Relaxed structures: NbN

Hydrostatic pressure was applied to NbN. The atoms and the lattice relaxed at each pressure.

NbN (P63/mmc), relaxed in mBEEF (VASP):
{"group": "P6_3/mmc", "cell": {"a": 2.956, "c": 5.544}, "sites": [["N", "2a", 0, 0, 0], ["Nb", "2c", "1/3", "2/3", 0.25]]}

NbN (P63/mmc), relaxed in revTPSS (VASP):
{"group": "P6_3/mmc", "cell": {"a": 2.992, "c": 5.606}, "sites": [["N", "2a", 0, 0, 0], ["Nb", "2c", "1/3", "2/3", 0.25]]}

NbN (P63/mmc), at 2.5 GPa, relaxed in r2SCAN (VASP):
{"group": "P6_3/mmc", "cell": {"a": 2.962, "c": 5.567}, "sites": [["N", "2a", 0, 0, 0], ["Nb", "2c", "1/3", "2/3", 0.25]]}

NbN (P63/mmc), at 2.5 GPa, relaxed in PBEsol (VASP):
{"group": "P6_3/mmc", "cell": {"a": 2.95, "c": 5.493}, "sites": [["N", "2a", 0, 0, 0], ["Nb", "2c", "1/3", "2/3", 0.25]]}

NbN (P63/mmc), at 2.5 GPa, relaxed in LDA (Quantum ESPRESSO):
{"group": "P6_3/mmc", "cell": {"a": 2.935, "c": 5.462}, "sites": [["N", "2a", 0, 0, 0], ["Nb", "2c", "1/3", "2/3", 0.25]]}

NbN (P63/mmc), at 2.5 GPa, relaxed in mBEEF (VASP):
{"group": "P6_3/mmc", "cell": {"a": 2.949, "c": 5.53}, "sites": [["N", "2a", 0, 0, 0], ["Nb", "2c", "1/3", "2/3", 0.25]]}

NbN (P63/mmc), at 5 GPa, relaxed in r2SCAN (VASP):
{"group": "P6_3/mmc", "cell": {"a": 2.955, "c": 5.553}, "sites": [["N", "2a", 0, 0, 0], ["Nb", "2c", "1/3", "2/3", 0.25]]}

NbN (P63/mmc), at 5 GPa, relaxed in LDA (Quantum ESPRESSO):
{"group": "P6_3/mmc", "cell": {"a": 2.928, "c": 5.45}, "sites": [["N", "2a", 0, 0, 0], ["Nb", "2c", "1/3", "2/3", 0.25]]}

NbN (P63/mmc), at 5 GPa, relaxed in mBEEF (VASP):
{"group": "P6_3/mmc", "cell": {"a": 2.942, "c": 5.516}, "sites": [["N", "2a", 0, 0, 0], ["Nb", "2c", "1/3", "2/3", 0.25]]}

NbN (P63/mmc), at 10 GPa, relaxed in r2SCAN (VASP):
{"group": "P6_3/mmc", "cell": {"a": 2.942, "c": 5.527}, "sites": [["N", "2a", 0, 0, 0], ["Nb", "2c", "1/3", "2/3", 0.25]]}

NbN (P63/mmc), at 10 GPa, relaxed in LDA (Quantum ESPRESSO):
{"group": "P6_3/mmc", "cell": {"a": 2.916, "c": 5.427}, "sites": [["N", "2a", 0, 0, 0], ["Nb", "2c", "1/3", "2/3", 0.25]]}

NbN (P63/mmc), at 10 GPa, relaxed in mBEEF (VASP):
{"group": "P6_3/mmc", "cell": {"a": 2.928, "c": 5.491}, "sites": [["N", "2a", 0, 0, 0], ["Nb", "2c", "1/3", "2/3", 0.25]]}

NbN (P63/mmc), at 10 GPa, relaxed in revTPSS (VASP):
{"group": "P6_3/mmc", "cell": {"a": 2.964, "c": 5.552}, "sites": [["N", "2a", 0, 0, 0], ["Nb", "2c", "1/3", "2/3", 0.25]]}
